Relaxed structures from a DFT study of C on In's site in InAs (F-43m)

They can include metastable forms and reference structures, such as a clean host or a free molecule. Learned potentials proposed many of the starting structures, and made any amorphous part.

A periodic cell (As27CIn26, charge +1), relaxed in r2SCAN+rVV10:
54
Lattice="9.1235 0 -9.1235 0 9.1235 -9.1235 9.1235 9.1235 0" pbc="T T T"
As 10.33 10.348 -17.042
As 16.998 17.021 -17.006
As 13.684 13.681 -16.76
In 15.193 12.181 -15.193
In 12.187 15.194 -15.185
As 10.641 7.611 -13.675
As 7.614 10.639 -13.663
As 13.684 10.615 -13.687
As 10.615 13.68 -13.689
As 16.755 13.68 -13.684
As 13.685 16.769 -13.684
In 12.179 12.183 -12.177
In 15.187 15.192 -12.179
In 9.128 9.119 -12.136
As 7.587 7.588 -10.658
As 10.653 10.654 -10.658
As 10.639 4.585 -10.64
As 13.679 7.613 -10.645
As 4.586 10.639 -10.627
As 7.617 13.67 -10.634
As 13.684 13.679 -10.609
As 10.374 17.021 -10.362
As 17.034 10.349 -10.333
In 6.165 2.967 -9.076
In 2.983 6.147 -9.086
In 9.125 6.117 -9.123
In 6.112 9.119 -9.113
In 12.136 9.117 -9.132
In 9.124 12.135 -9.12
C 9.121 18.189 -9.126
As 7.607 4.586 -7.609
As 4.569 7.615 -7.6
As 10.659 7.587 -7.59
As 13.657 10.637 -7.62
As 7.593 10.65 -7.587
As 10.629 13.67 -7.61
In 9.08 2.971 -6.16
In 2.961 9.111 -6.155
In 6.146 0.058 -6.147
In 3.049 3.055 -6.077
In 6.075 6.088 -6.072
In 0.025 6.151 -6.14
In 9.121 9.116 -6.105
As 4.564 4.56 -4.559
As 7.607 7.607 -4.569
As 10.632 10.639 -4.586
In 2.979 0.058 -2.973
In 0.046 2.97 -2.961
In 6.082 3.052 -3.04
In 3.052 6.088 -3.047
In 9.104 6.151 -2.975
In 6.16 9.111 -2.97
In 2.96 2.969 -0.043
In 6.145 6.147 -0.028

A periodic cell (As27CIn26, charge -1), relaxed in r2SCAN+rVV10:
54
Lattice="9.1235 0 -9.1235 0 9.1235 -9.1235 9.1235 9.1235 0" pbc="T T T"
In 15.29 15.304 -18.173
As 10.324 10.384 -17.051
As 16.97 17.038 -16.94
As 13.664 13.651 -16.761
In 18.187 15.295 -15.268
In 15.19 12.181 -15.181
In 12.179 15.169 -15.195
In 15.256 18.18 -15.248
As 10.628 7.611 -13.686
As 7.576 10.64 -13.68
As 13.686 10.597 -13.685
As 10.618 13.651 -13.704
As 16.761 13.657 -13.656
As 13.694 16.701 -13.68
In 12.184 6.129 -12.158
In 9.124 9.149 -12.157
In 12.196 12.181 -12.177
In 15.211 15.176 -12.162
In 6.108 12.206 -12.141
In 9.205 15.301 -12.076
In 12.125 18.171 -12.111
In 15.319 9.149 -12.049
As 4.57 10.638 -10.675
As 10.65 4.597 -10.646
As 7.6 7.607 -10.648
As 13.704 7.624 -10.611
As 10.656 10.663 -10.642
As 7.628 13.729 -10.62
As 13.718 13.66 -10.607
As 10.432 17.038 -10.391
As 17.054 10.407 -10.302
In 12.103 15.295 -9.183
In 6.163 2.971 -9.085
In 9.131 6.113 -9.112
In 6.091 9.148 -9.123
In 12.17 9.151 -9.103
In 9.137 12.184 -9.109
As 7.603 4.596 -7.589
As 4.564 7.611 -7.618
As 10.663 7.607 -7.582
As 13.691 10.647 -7.56
As 7.606 10.66 -7.59
As 10.643 13.732 -7.603
In 9.093 2.96 -6.158
In 2.946 9.121 -6.18
In 3.039 3.085 -6.076
In 6.09 6.129 -6.059
In 9.143 9.15 -6.071
As 4.574 4.591 -4.548
As 7.637 7.621 -4.535
As 10.684 10.645 -4.546
In 0.027 2.966 -2.953
In 2.965 2.96 -0.042
C 9.115 9.115 -0.001

A periodic cell (As27CIn26, charge -3), relaxed in r2SCAN+rVV10:
54
Lattice="9.1235 0 -9.1235 0 9.1235 -9.1235 9.1235 9.1235 0" pbc="T T T"
In 12.135 12.134 -18.094
As 16.884 16.937 -17.161
As 10.422 10.527 -16.965
As 13.702 13.69 -16.667
In 12.082 9.312 -15.31
In 9.29 12.14 -15.252
In 18.18 15.35 -15.348
In 15.331 18.155 -15.324
In 15.249 12.21 -15.131
In 12.247 15.248 -15.126
As 10.643 7.655 -13.758
As 7.617 10.672 -13.758
As 13.707 10.648 -13.664
As 10.703 13.697 -13.667
As 16.842 13.682 -13.623
As 13.764 16.793 -13.632
In 12.107 6.101 -12.2
In 9.112 9.149 -12.206
In 15.228 15.173 -12.163
In 12.24 12.213 -12.127
In 9.185 15.23 -12.117
In 12.05 18.097 -12.01
As 13.663 7.571 -10.656
As 10.651 10.656 -10.659
As 7.562 13.666 -10.702
As 10.674 4.545 -10.611
As 7.618 7.619 -10.637
As 4.497 10.658 -10.64
As 13.76 13.689 -10.552
As 16.934 10.218 -10.397
As 10.182 16.978 -10.404
In 12.034 15.361 -9.232
In 6.214 2.907 -9.11
In 9.132 6.077 -9.111
In 6.048 9.145 -9.137
In 12.172 9.129 -9.123
In 9.098 12.183 -9.146
In 6.096 15.196 -9.106
As 7.631 4.548 -7.568
As 4.502 7.641 -7.612
As 10.667 7.595 -7.572
As 7.593 10.649 -7.594
As 13.689 10.631 -7.576
As 10.625 13.722 -7.643
In 6.052 6.106 -6.125
In 9.12 9.129 -6.058
In 12.119 12.174 -6.107
As 4.53 4.568 -4.59
As 7.597 7.568 -4.56
As 10.683 10.605 -4.528
In 6.045 2.995 -3.082
In 6.114 9.114 -3.002
In 0.019 2.883 -2.889
C 8.562 8.588 -0.495

A periodic cell (As27CIn26, charge -3, atomic moments summing to 1 μB), relaxed in r2SCAN+rVV10:
54
Lattice="9.1235 0 -9.1235 0 9.1235 -9.1235 9.1235 9.1235 0" pbc="T T T"
In 12.081 12.143 -18.15
As 16.871 16.784 -17.1
As 10.412 10.508 -16.95
As 13.671 13.672 -16.681
In 15.329 18.187 -15.36
In 12.101 9.324 -15.275
In 9.233 12.167 -15.282
In 18.219 15.291 -15.308
In 15.251 12.222 -15.132
In 12.238 15.275 -15.142
As 7.611 10.684 -13.76
As 10.644 7.665 -13.747
As 10.692 13.701 -13.686
As 13.744 16.853 -13.673
As 13.745 10.651 -13.622
As 16.817 13.725 -13.64
In 6.079 6.11 -12.189
In 12.116 6.115 -12.197
In 9.112 9.169 -12.203
In 12.239 12.231 -12.125
In 15.343 9.201 -12.02
In 18.132 12.023 -11.973
In 12.037 18.121 -12.031
As 13.67 7.607 -10.672
As 10.658 10.663 -10.655
As 7.552 13.641 -10.696
As 10.64 4.564 -10.65
As 7.612 7.643 -10.641
As 4.489 10.67 -10.645
As 13.735 13.745 -10.57
As 10.237 16.818 -10.443
As 17.124 10.116 -10.215
In 15.389 12.053 -9.252
In 12.064 15.312 -9.173
In 9.127 6.092 -9.12
In 12.192 9.146 -9.107
In 6.05 9.17 -9.137
In 9.11 12.183 -9.134
As 7.597 4.573 -7.601
As 10.66 7.613 -7.587
As 4.506 7.667 -7.605
As 7.6 10.656 -7.585
As 13.731 10.693 -7.634
As 10.651 13.687 -7.612
In 6.052 6.124 -6.123
In 12.147 12.136 -6.087
In 9.147 9.147 -6.043
As 4.531 4.582 -4.591
As 7.577 7.612 -4.565
As 10.638 10.663 -4.492
In 6.03 3 -3.092
In 9.105 6.069 -3.059
C 8.602 8.297 -0.464
In 6.033 6.04 -0.028

A periodic cell (As27CIn26, charge -2, atomic moments summing to 0.5 μB), relaxed in r2SCAN+rVV10:
54
Lattice="9.1235 0 -9.1235 0 9.1235 -9.1235 9.1235 9.1235 0" pbc="T T T"
In 12.135 12.137 -18.108
As 16.869 16.913 -17.149
As 10.457 10.517 -16.913
As 13.716 13.705 -16.676
In 12.111 9.287 -15.269
In 18.188 15.34 -15.332
In 15.338 18.185 -15.296
In 9.269 12.148 -15.235
In 15.269 12.22 -15.138
In 12.244 15.26 -15.128
As 10.636 7.656 -13.744
As 7.627 10.677 -13.727
As 13.714 10.678 -13.658
As 10.693 13.718 -13.646
As 16.839 13.693 -13.619
As 13.766 16.791 -13.621
In 12.089 6.079 -12.213
In 9.124 9.154 -12.183
In 6.119 6.063 -12.147
In 12.237 12.227 -12.107
In 12.079 18.151 -12.02
As 13.631 7.577 -10.684
As 7.554 13.65 -10.69
As 10.664 4.534 -10.613
As 7.633 7.621 -10.627
As 4.52 10.664 -10.622
As 10.659 10.664 -10.647
As 13.764 13.701 -10.547
As 10.211 16.928 -10.466
As 16.934 10.223 -10.413
In 12.052 15.35 -9.207
In 6.201 2.906 -9.105
In 9.134 6.07 -9.108
In 6.071 9.144 -9.129
In 12.168 9.125 -9.119
In 9.11 12.184 -9.136
As 7.63 4.538 -7.574
As 4.513 7.649 -7.612
As 10.668 7.588 -7.576
As 13.692 10.618 -7.574
As 7.604 10.655 -7.591
As 10.629 13.722 -7.635
In 6.036 6.082 -6.141
In 9.127 9.123 -6.071
In 12.12 12.163 -6.114
As 4.522 4.559 -4.596
As 7.564 7.58 -4.599
As 10.678 10.602 -4.539
In 6.032 3.003 -3.087
In 9.097 6.097 -3.036
In 6.095 9.115 -3.018
In 9.142 12.012 -2.912
C 8.564 8.552 -0.53
In 6.065 6.084 -0.033

A periodic cell (As27CIn26, atomic moments summing to 0.5 μB), relaxed in r2SCAN+rVV10:
54
Lattice="9.1235 0 -9.1235 0 9.1235 -9.1235 9.1235 9.1235 0" pbc="T T T"
In 15.277 15.283 -18.222
As 10.332 10.366 -17.045
As 16.986 17.028 -16.977
As 13.675 13.665 -16.75
In 9.106 6.162 -15.269
In 15.266 18.236 -15.26
In 15.199 12.179 -15.184
In 12.182 15.188 -15.191
As 10.634 7.611 -13.681
As 7.594 10.639 -13.673
As 13.688 10.612 -13.681
As 10.627 13.665 -13.694
As 16.753 13.674 -13.665
As 13.69 16.731 -13.681
In 12.178 6.106 -12.165
In 12.19 12.18 -12.168
In 15.202 15.192 -12.164
In 9.129 9.136 -12.147
In 9.154 15.281 -12.091
In 12.112 18.233 -12.102
As 4.577 10.637 -10.654
As 10.645 4.588 -10.64
As 7.601 7.603 -10.647
As 13.689 7.614 -10.626
As 10.654 10.657 -10.644
As 7.619 13.7 -10.629
As 13.704 13.674 -10.609
As 10.398 17.028 -10.377
As 17.045 10.377 -10.319
In 6.161 2.969 -9.077
In 9.129 6.11 -9.114
In 2.978 6.164 -9.134
In 6.101 9.134 -9.118
In 12.155 9.134 -9.116
In 9.127 12.161 -9.117
C 9.117 18.217 -9.13
As 7.607 4.587 -7.596
As 4.569 7.611 -7.608
As 10.658 7.6 -7.587
As 13.676 10.64 -7.585
As 7.602 10.654 -7.591
As 10.635 13.702 -7.609
In 9.089 2.965 -6.156
In 2.959 9.114 -6.165
In 3.038 3.068 -6.081
In 6.083 6.106 -6.064
In 9.131 9.133 -6.088
As 4.564 4.572 -4.557
As 7.623 7.612 -4.552
As 10.66 10.639 -4.564
In 0.039 2.969 -2.961
In 6.094 3.067 -3.032
In 6.175 9.123 -2.946
In 2.969 2.965 -0.043

A periodic cell (As64CIn63, charge +1), relaxed in r2SCAN+rVV10:
128
Lattice="-12.1647 0 12.1647 0 12.1647 12.1647 -12.1647 12.1647 0" pbc="T T T"
In -2.951 2.955 0.049
In -9.213 9.215 0.046
In -2.952 0.051 2.952
In -0.048 2.957 2.953
In -6.089 3.053 3.048
In -9.116 6.082 3.049
In -3.047 6.096 3.048
In -6.074 9.121 3.05
In -12.12 9.215 2.952
In -9.214 12.122 2.953
As -4.56 4.566 4.56
As -7.601 7.606 4.564
As -10.65 10.65 4.581
As -13.682 13.684 4.581
In -9.117 3.051 6.075
In -3.047 3.053 6.089
In -6.081 6.084 6.082
In -9.117 9.121 6.089
In -3.047 9.122 6.077
In -12.164 12.168 6.109
As -7.602 4.564 7.602
As -10.652 7.607 7.602
As -4.562 7.606 7.601
As -13.695 10.642 7.604
As -7.603 10.657 7.602
As -16.726 13.681 7.602
As -10.637 13.698 7.604
As -13.677 16.73 7.603
In -6.075 3.052 9.118
In -9.116 6.094 9.115
In -3.047 6.081 9.117
In -12.166 9.133 9.126
In -6.089 9.121 9.115
In -15.202 12.171 9.128
In -9.128 12.172 9.127
In -12.164 15.206 9.128
In -9.213 0.05 9.214
In -12.115 2.956 9.213
In -0.043 9.216 9.214
In -2.95 12.122 9.211
As -10.647 4.587 10.647
As -13.693 7.61 10.636
As -16.725 10.643 10.636
As -10.646 10.65 10.645
As -4.58 10.65 10.646
As -19.747 13.683 10.648
As -13.682 13.687 10.647
As -7.603 13.697 10.637
As -10.635 16.728 10.636
As -13.678 19.751 10.649
As -7.603 7.606 10.651
As -16.725 16.73 10.652
In -9.213 2.955 12.115
In -2.951 9.216 12.117
In -12.164 6.116 12.164
In -15.203 9.133 12.163
In -9.126 9.133 12.165
In -18.221 12.166 12.168
In -12.165 12.167 12.164
In -6.107 12.166 12.162
In -15.201 15.206 12.165
In -9.127 15.206 12.164
In -18.249 18.249 12.175
In -12.164 18.222 12.165
C -12.165 24.324 12.166
As -23.102 13.394 13.392
As -13.387 23.108 13.387
As -13.68 4.587 13.68
As -16.726 7.607 13.677
As -10.635 7.61 13.692
As -19.748 10.649 13.683
As -13.683 10.65 13.683
As -7.603 10.642 13.693
As -16.725 13.698 13.692
As -10.647 13.687 13.682
As -4.581 13.684 13.681
As -19.827 16.672 13.661
As -13.693 16.729 13.693
As -7.603 16.73 13.678
As -16.669 19.828 13.658
As -10.649 19.751 13.681
In -12.162 9.133 15.202
In -15.201 12.172 15.202
In -9.127 12.17 15.2
In -18.266 15.209 15.204
In -12.165 15.207 15.201
In -21.289 18.235 15.204
In -15.205 18.269 15.204
In -18.228 21.294 15.202
As -13.676 7.608 16.726
As -10.634 10.642 16.724
As -16.725 10.657 16.727
As -19.826 13.665 16.668
As -13.691 13.698 16.724
As -7.602 13.681 16.725
As -22.831 16.674 16.667
As -16.726 16.73 16.726
As -10.651 16.73 16.726
As -19.767 19.775 16.724
As -13.661 19.828 16.669
As -16.669 22.835 16.668
In -18.247 12.18 18.246
In -12.164 12.168 18.219
In -21.29 15.209 18.229
In -12.176 18.25 18.248
In -24.318 18.25 18.246
In -18.248 18.253 18.247
In -15.205 21.294 18.229
In -18.247 24.322 18.247
In -15.204 15.209 18.265
In -21.289 21.294 18.265
As -13.677 10.65 19.748
As -10.646 13.683 19.748
As -16.668 13.665 19.824
As -19.768 16.729 19.768
As -13.662 16.672 19.826
As -22.832 19.828 19.824
As -16.727 19.775 19.769
As -19.824 22.836 19.824
In -18.228 15.208 21.289
In -15.205 18.235 21.289
In -21.288 18.269 21.29
In -18.266 21.294 21.292
As -16.666 16.671 22.831
As -19.823 19.826 22.835
As -13.391 13.394 23.103
As -23.107 23.109 23.108
In -18.244 18.248 24.319

A periodic cell (As64CIn63, atomic moments summing to 0.5 μB), relaxed in r2SCAN+rVV10:
128
Lattice="-12.1647 0 12.1647 0 12.1647 12.1647 -12.1647 12.1647 0" pbc="T T T"
In -2.946 2.94 0.029
In -0.027 2.94 2.944
In -9.228 12.14 2.936
In -6.087 3.044 3.044
In -9.128 6.09 3.038
In -3.046 6.09 3.046
In -6.087 9.126 3.039
As -4.563 4.563 4.562
As -7.604 7.604 4.56
As -10.657 10.644 4.56
As -13.69 13.675 4.564
In -9.122 3.043 6.079
In -3.044 3.042 6.084
In -6.081 6.087 6.084
In -9.126 9.126 6.077
In -3.039 9.126 6.087
In -12.168 12.162 6.09
As -7.602 4.563 7.602
As -10.651 7.602 7.596
As -4.559 7.606 7.607
As -13.694 10.633 7.598
As -7.602 10.647 7.6
As -16.728 13.676 7.6
As -10.643 13.684 7.601
As -13.681 16.728 7.602
In -6.08 3.041 9.12
In -9.121 6.09 9.118
In -3.037 6.088 9.127
In -12.169 9.122 9.124
In -6.08 9.127 9.125
In -15.206 12.158 9.124
In -9.126 12.164 9.125
In -12.165 15.201 9.123
In -12.137 2.938 9.22
In -2.936 12.138 9.228
In -12.165 21.377 9.218
As -10.644 4.57 10.642
As -13.692 7.597 10.638
As -7.599 7.602 10.649
As -16.73 10.632 10.636
As -10.646 10.642 10.645
As -19.763 13.674 10.639
As -13.685 13.68 10.644
As -7.603 13.685 10.643
As -16.727 16.728 10.647
As -10.64 16.722 10.638
As -4.563 10.645 10.655
As -13.675 19.768 10.652
In -9.221 2.939 12.135
C -12.169 0.006 12.164
In -12.167 6.088 12.163
In -15.206 9.122 12.162
In -9.126 9.121 12.168
In -2.948 9.213 12.159
In -18.238 12.161 12.162
In -12.165 12.162 12.165
In -6.094 12.162 12.168
In -15.206 15.201 12.164
In -9.126 15.203 12.164
In -18.253 18.238 12.18
In -12.165 18.233 12.165
In -9.22 21.378 12.166
As -23.099 13.403 13.397
As -13.414 23.089 13.411
As -13.687 4.569 13.686
As -16.732 7.602 13.68
As -10.64 7.595 13.69
As -19.769 10.643 13.672
As -13.684 10.641 13.684
As -7.601 10.633 13.693
As -16.726 13.684 13.686
As -10.645 13.681 13.685
As -4.57 13.677 13.689
As -19.82 16.66 13.657
As -13.691 16.721 13.689
As -7.604 16.73 13.681
As -16.677 19.804 13.663
As -10.653 19.768 13.676
In -2.96 12.164 15.12
In -12.163 21.378 15.11
In -12.162 9.121 15.205
In -15.205 12.163 15.204
In -9.126 12.159 15.205
In -18.27 15.192 15.205
In -12.166 15.202 15.206
In -21.294 18.21 15.199
In -15.21 18.251 15.209
In -18.234 21.271 15.204
As -13.679 7.602 16.732
As -16.729 10.647 16.729
As -10.637 10.633 16.73
As -19.824 13.648 16.67
As -13.688 13.684 16.727
As -7.602 13.677 16.728
As -22.835 16.66 16.674
As -16.726 16.706 16.726
As -10.649 16.729 16.726
As -19.773 19.748 16.72
As -13.666 19.805 16.676
As -16.684 22.812 16.682
In -18.247 12.178 18.247
In -12.163 12.162 18.238
In -21.288 15.192 18.225
In -24.312 18.238 18.242
In -18.248 18.231 18.246
In -15.207 21.272 18.233
In -18.247 24.307 18.246
In -15.206 15.192 18.271
In -12.183 18.239 18.251
In -21.289 21.271 18.259
As -13.672 10.643 19.769
As -16.671 13.647 19.825
As -10.639 13.675 19.763
As -19.768 16.706 19.768
As -13.659 16.661 19.82
As -16.722 19.748 19.772
As -22.829 19.803 19.816
As -19.809 22.812 19.808
In -18.225 15.192 21.289
In -15.202 18.211 21.293
In -21.284 18.252 21.285
In -18.261 21.271 21.288
In -21.373 24.325 21.372
As -16.675 16.661 22.836
As -19.817 19.805 22.83
As -13.396 13.401 23.101
As -23.085 23.089 23.084
In -18.243 18.239 24.313

A periodic cell (As27CIn26, charge +1), relaxed in HSE06:
54
Lattice="9.1235 0 -9.1235 0 9.1235 -9.1235 9.1235 9.1235 0" pbc="T T T"
As 10.338 10.351 -17.032
As 17.007 17.016 -17.011
As 13.682 13.681 -16.749
In 15.199 12.177 -15.198
In 12.181 15.202 -15.192
As 10.641 7.61 -13.673
As 7.613 10.64 -13.662
As 13.684 10.628 -13.685
As 10.626 13.682 -13.688
As 16.744 13.682 -13.681
As 13.685 16.761 -13.685
In 12.174 12.178 -12.169
In 15.191 15.2 -12.175
In 9.127 9.118 -12.139
As 7.593 7.594 -10.652
As 10.649 10.648 -10.651
As 10.639 4.587 -10.64
As 13.674 7.609 -10.644
As 4.588 10.64 -10.631
As 7.614 13.671 -10.635
As 13.688 13.681 -10.619
As 10.366 17.017 -10.356
As 17.028 10.354 -10.341
In 6.157 2.972 -9.067
In 2.987 6.141 -9.081
In 9.124 6.112 -9.123
In 6.109 9.118 -9.115
In 12.14 9.117 -9.13
In 9.124 12.139 -9.121
C 9.12 18.203 -9.126
As 7.607 4.586 -7.607
As 4.574 7.61 -7.601
As 10.653 7.594 -7.595
As 7.598 10.648 -7.595
As 13.658 10.638 -7.614
As 10.633 13.67 -7.609
In 9.072 2.977 -6.153
In 6.144 0.062 -6.144
In 3.046 3.054 -6.076
In 0.033 6.143 -6.136
In 6.075 6.084 -6.071
In 2.971 9.098 -6.149
In 9.121 9.116 -6.105
As 4.562 4.56 -4.561
As 7.607 7.608 -4.571
As 10.634 10.638 -4.585
In 2.981 0.062 -2.976
In 0.053 2.976 -2.969
In 6.081 3.053 -3.042
In 3.051 6.084 -3.05
In 9.095 6.142 -2.981
In 6.15 9.099 -2.975
In 2.968 2.974 -0.053
In 6.139 6.141 -0.035

A periodic cell (As27CIn26, net moment 1 μB), relaxed in HSE06:
54
Lattice="9.1235 0 -9.1235 0 9.1235 -9.1235 9.1235 9.1235 0" pbc="T T T"
In 15.277 15.283 -18.222
As 10.332 10.366 -17.045
As 16.986 17.028 -16.977
As 13.675 13.665 -16.75
In 9.106 6.162 -15.269
In 15.266 18.236 -15.26
In 15.199 12.179 -15.184
In 12.182 15.188 -15.191
As 10.634 7.611 -13.681
As 7.594 10.639 -13.673
As 13.688 10.612 -13.681
As 10.627 13.665 -13.694
As 16.753 13.674 -13.665
As 13.69 16.731 -13.681
In 12.178 6.106 -12.165
In 12.19 12.18 -12.168
In 15.202 15.192 -12.164
In 9.129 9.136 -12.147
In 9.154 15.281 -12.091
In 12.112 18.233 -12.102
As 4.577 10.637 -10.654
As 10.645 4.588 -10.64
As 7.601 7.603 -10.647
As 13.689 7.614 -10.626
As 10.654 10.657 -10.644
As 7.619 13.7 -10.629
As 13.704 13.674 -10.609
As 10.398 17.028 -10.377
As 17.045 10.377 -10.319
In 6.161 2.969 -9.077
In 9.129 6.11 -9.114
In 2.978 6.164 -9.134
In 6.101 9.134 -9.118
In 12.155 9.134 -9.116
In 9.127 12.161 -9.117
C 9.117 18.217 -9.13
As 7.607 4.587 -7.596
As 4.569 7.611 -7.608
As 10.658 7.6 -7.587
As 13.676 10.64 -7.585
As 7.602 10.654 -7.591
As 10.635 13.702 -7.609
In 9.089 2.965 -6.156
In 2.959 9.114 -6.165
In 3.038 3.068 -6.081
In 6.083 6.106 -6.064
In 9.131 9.133 -6.088
As 4.564 4.572 -4.557
As 7.623 7.612 -4.552
As 10.66 10.639 -4.564
In 0.039 2.969 -2.961
In 6.094 3.067 -3.032
In 6.175 9.123 -2.946
In 2.969 2.965 -0.043

A periodic cell (As27CIn26, charge -1), relaxed in HSE06:
54
Lattice="9.1235 0 -9.1235 0 9.1235 -9.1235 9.1235 9.1235 0" pbc="T T T"
In 15.29 15.304 -18.173
As 10.324 10.384 -17.051
As 16.97 17.038 -16.94
As 13.664 13.651 -16.761
In 18.187 15.295 -15.268
In 15.19 12.181 -15.181
In 12.179 15.169 -15.195
In 15.256 18.18 -15.248
As 10.628 7.611 -13.686
As 7.576 10.64 -13.68
As 13.686 10.597 -13.685
As 10.618 13.651 -13.704
As 16.761 13.657 -13.656
As 13.694 16.701 -13.68
In 12.184 6.129 -12.158
In 9.124 9.149 -12.157
In 12.196 12.181 -12.177
In 15.211 15.176 -12.162
In 6.108 12.206 -12.141
In 9.205 15.301 -12.076
In 12.125 18.171 -12.111
In 15.319 9.149 -12.049
As 4.57 10.638 -10.675
As 10.65 4.597 -10.646
As 7.6 7.607 -10.648
As 13.704 7.624 -10.611
As 10.656 10.663 -10.642
As 7.628 13.729 -10.62
As 13.718 13.66 -10.607
As 10.432 17.038 -10.391
As 17.054 10.407 -10.302
In 12.103 15.295 -9.183
In 6.163 2.971 -9.085
In 9.131 6.113 -9.112
In 6.091 9.148 -9.123
In 12.17 9.151 -9.103
In 9.137 12.184 -9.109
As 7.603 4.596 -7.589
As 4.564 7.611 -7.618
As 10.663 7.607 -7.582
As 13.691 10.647 -7.56
As 7.606 10.66 -7.59
As 10.643 13.732 -7.603
In 9.093 2.96 -6.158
In 2.946 9.121 -6.18
In 3.039 3.085 -6.076
In 6.09 6.129 -6.059
In 9.143 9.15 -6.071
As 4.574 4.591 -4.548
As 7.637 7.621 -4.535
As 10.684 10.645 -4.546
In 0.027 2.966 -2.953
In 2.965 2.96 -0.042
C 9.115 9.115 -0.001

A periodic cell (As27CIn26, charge -3), relaxed in HSE06:
54
Lattice="9.1235 0 -9.1235 0 9.1235 -9.1235 9.1235 9.1235 0" pbc="T T T"
In 15.219 15.204 -18.23
In 12.137 12.131 -18.095
As 16.88 16.941 -17.158
As 10.444 10.532 -16.942
As 13.705 13.692 -16.676
In 18.182 15.351 -15.351
In 12.09 9.312 -15.3
In 15.325 18.153 -15.324
In 9.293 12.141 -15.25
In 15.246 12.208 -15.135
In 12.245 15.241 -15.129
As 10.643 7.656 -13.759
As 7.62 10.671 -13.762
As 13.712 10.648 -13.66
As 10.697 13.702 -13.664
As 16.839 13.681 -13.631
As 13.765 16.783 -13.637
In 12.103 6.096 -12.202
In 9.113 9.15 -12.207
In 15.23 15.173 -12.165
In 12.238 12.213 -12.132
In 9.19 15.241 -12.111
In 12.051 18.082 -12.012
As 13.658 7.569 -10.662
As 10.653 10.655 -10.657
As 7.564 13.672 -10.699
As 10.674 4.54 -10.61
As 7.618 7.621 -10.636
As 4.493 10.655 -10.641
As 13.757 13.689 -10.559
As 16.923 10.22 -10.4
As 10.176 16.988 -10.395
In 12.031 15.365 -9.241
In 6.209 2.909 -9.115
In 9.131 6.074 -9.111
In 6.045 9.146 -9.136
In 12.175 9.127 -9.121
In 9.099 12.183 -9.146
As 7.632 4.542 -7.569
As 4.496 7.644 -7.611
As 10.667 7.592 -7.573
As 7.596 10.648 -7.593
As 13.689 10.637 -7.576
As 10.627 13.724 -7.644
In 6.052 6.104 -6.131
In 9.123 9.127 -6.055
In 12.119 12.175 -6.104
As 4.537 4.567 -4.586
As 7.595 7.566 -4.563
As 10.684 10.606 -4.525
In 6.051 2.991 -3.076
In 6.114 9.114 -3.003
In 0.016 2.882 -2.891
C 8.556 8.597 -0.49

A periodic cell (As27CIn26, charge -2, net moment 1 μB), relaxed in HSE06:
54
Lattice="9.1235 0 -9.1235 0 9.1235 -9.1235 9.1235 9.1235 0" pbc="T T T"
In 12.135 12.133 -18.098
As 16.872 16.92 -17.145
As 10.461 10.523 -16.907
As 13.719 13.71 -16.683
In 12.108 9.297 -15.272
In 18.188 15.341 -15.332
In 15.333 18.182 -15.297
In 9.278 12.145 -15.236
In 15.259 12.217 -15.14
In 12.241 15.254 -15.131
As 10.646 7.656 -13.751
As 7.63 10.676 -13.734
As 13.716 10.67 -13.654
As 10.688 13.722 -13.644
As 16.834 13.691 -13.627
As 13.763 16.784 -13.623
In 12.088 6.076 -12.208
In 9.126 9.149 -12.189
In 6.117 6.059 -12.147
In 12.234 12.223 -12.114
In 12.079 18.15 -12.025
As 13.635 7.576 -10.684
As 7.555 13.655 -10.691
As 10.666 4.525 -10.608
As 7.628 7.624 -10.625
As 4.515 10.665 -10.62
As 10.658 10.662 -10.65
As 13.758 13.699 -10.551
As 10.216 16.933 -10.464
As 16.93 10.228 -10.419
In 12.051 15.349 -9.204
In 6.2 2.908 -9.108
In 9.134 6.067 -9.11
In 6.063 9.144 -9.122
In 12.169 9.124 -9.12
In 9.11 12.186 -9.137
As 7.636 4.532 -7.574
As 10.666 7.588 -7.577
As 4.504 7.651 -7.603
As 13.694 10.622 -7.578
As 7.603 10.657 -7.59
As 10.629 13.723 -7.631
In 6.04 6.08 -6.146
In 9.125 9.122 -6.068
In 12.122 12.163 -6.112
As 4.526 4.561 -4.592
As 7.564 7.576 -4.596
As 10.675 10.606 -4.538
In 6.037 2.998 -3.084
In 9.105 6.103 -3.029
In 6.099 9.113 -3.017
In 9.138 12.016 -2.915
C 8.563 8.558 -0.531
In 6.073 6.09 -0.028

A periodic cell (As27CIn26, charge +1), relaxed in DD-RSH-CAM:
54
Lattice="9.1235 0 -9.1235 0 9.1235 -9.1235 9.1235 9.1235 0" pbc="T T T"
As 10.335 10.349 -17.035
As 17.008 17.019 -17.012
As 13.682 13.681 -16.751
In 15.197 12.178 -15.197
In 12.182 15.2 -15.19
As 10.642 7.61 -13.675
As 7.614 10.64 -13.663
As 13.684 10.626 -13.685
As 10.624 13.682 -13.688
As 16.746 13.682 -13.681
As 13.685 16.764 -13.684
In 12.175 12.178 -12.17
In 15.189 15.199 -12.177
In 9.127 9.117 -12.139
As 7.591 7.593 -10.653
As 10.65 10.649 -10.652
As 10.639 4.586 -10.639
As 13.676 7.61 -10.645
As 4.587 10.64 -10.63
As 7.614 13.673 -10.635
As 13.688 13.681 -10.617
As 10.365 17.019 -10.354
As 17.031 10.352 -10.338
In 6.16 2.97 -9.072
In 2.985 6.143 -9.086
In 9.124 6.112 -9.123
In 6.108 9.117 -9.115
In 12.14 9.117 -9.131
In 9.124 12.139 -9.121
C 9.12 18.202 -9.126
As 7.607 4.585 -7.607
As 4.571 7.611 -7.6
As 10.655 7.593 -7.594
As 7.597 10.648 -7.594
As 13.659 10.638 -7.615
As 10.633 13.672 -7.609
In 9.077 2.974 -6.156
In 2.968 9.104 -6.152
In 6.146 0.058 -6.146
In 3.046 3.053 -6.077
In 0.028 6.145 -6.138
In 6.075 6.085 -6.071
In 9.12 9.116 -6.104
As 4.562 4.56 -4.561
As 7.606 7.608 -4.569
As 10.633 10.639 -4.584
In 2.979 0.058 -2.974
In 0.048 2.974 -2.966
In 6.081 3.053 -3.042
In 3.051 6.085 -3.049
In 9.1 6.145 -2.979
In 6.153 9.104 -2.972
In 2.965 2.971 -0.048
In 6.141 6.143 -0.031
